Crystal record: ZrMoNi6 (Pmm2)

The starting structure is that of TaNi3 (Pmmn), with Ta replaced by equal parts of Zr and Mo in one ordered arrangement.

Method
We optimised the atoms and lattice with plane-wave PBE in GPAW, keeping the symmetry. For comparison we relaxed it with the machine-learned potential SevenNet-l3i5.

Computing times, on virtual CPUs of a shared server
Method | k-points | One run
PBE (GPAW) | 8×7×8 | 4.7 min on 8 CPUs
LAK (VASP) | 8×7×8 | not given
SevenNet-l3i5 | n/a | under 1 s on 1 CPU
One run is the wall time to compute the 8-atom cell from scratch, at fixed geometry with those k-points, plus any analysis of its bands, orbitals and charges, which differs between methods.

The density of states is a broadened average over interpolated bands, and can be 20% or more from the value at the Fermi level itself. The properties listed below are for a state with no moment on Ni.

Properties
Method | Formation energy (eV/atom) | Volume per atom (Å³) | Bulk modulus (GPa) | Density of states at E_F (states/eV per atom)
PBE | −0.275 | 12.52 | n/a | 0.82
SevenNet-l3i5 | −0.282 | 12.48 | 188 | n/a

It has no band gap in PBE, and the states at the Fermi level are mainly Ni d.

Stability
At 0 K, SevenNet-l3i5 finds no imaginary vibration in a supercell of 64 atoms.

Structure
Orthorhombic, Pmm2 (No. 25), with a = 4.238 Å, b = 5.162 Å, c = 4.580 Å
Ni 1c (1/2, 0, 0.701), 1b (0, 1/2, 0.331), 2g (0, 0.261, 0.836), 2h (1/2, 0.264, 0.153)
Zr 1a (0, 0, 0.343)
Mo 1d (1/2, 1/2, 0.647)